Ca2FeSnO6 (P4/mmm)

This crystal was derived from Sr2FeSnO6 (P4/mmm) by replacing Sr by Ca.

How was it computed?
PBEsol: plane-wave DFT (VASP), gave the structure
MACE-MPA-0: machine-learned potential, relaxed for itself

Computing times, on virtual CPUs of a shared server
Method | k-points | One run
PBEsol (VASP) | 9×9×4 | 4.4 min on 2 CPUs
MACE-MPA-0 | n/a | under 1 s on 1 CPU
One run is the wall time to compute the 10-atom cell from scratch, at fixed geometry with those k-points, plus any analysis of its bands, orbitals and charges, which differs between methods.

A machine-learned potential finds that this structure, once disturbed, distorts and gains at least 120 meV per atom. The density of states is a broadened average over interpolated bands, and can be 20% or more from the value at the Fermi level itself. The orbitals' densities at the program's own Fermi level add up to more than the PBEsol density of states. Two such values in three are over 10% too low, and some by half. PBEsol often misses the gap of magnetic compounds like this one. Bulk Ca2FeSnO6 was computed with parallel spins. At its relaxed geometry under PBEsol, one antiparallel start ends about 215 meV per magnetic atom higher, and no other order was tried.

Where are the atoms?
Tetragonal, P4/mmm (No. 123), with a = 3.913 Å, c = 7.710 Å
O 2h (1/2, 1/2, 0.267), 2f (0, 1/2, 0), 2e (0, 1/2, 1/2)
Fe 1d (1/2, 1/2, 1/2)
Ca 2g (0, 0, 0.279)
Sn 1c (1/2, 1/2, 0)

What does the calculation predict?
Formation energy (eV/atom): PBEsol gives −2.094
Spin moment per atom (μB): PBEsol gives 0.34
Volume per atom (Å³): PBEsol gives 11.81, MACE-MPA-0 gives 12.53
Density of states at E_F (states/eV per atom): PBEsol gives 0.12

It has no band gap in PBEsol, and the states at the Fermi level are mainly Fe d and O p.

What is known of its stability?
At 0 K, MACE-MPA-0 finds it unstable, with imaginary vibration at the zone centre (down to 115i cm⁻¹).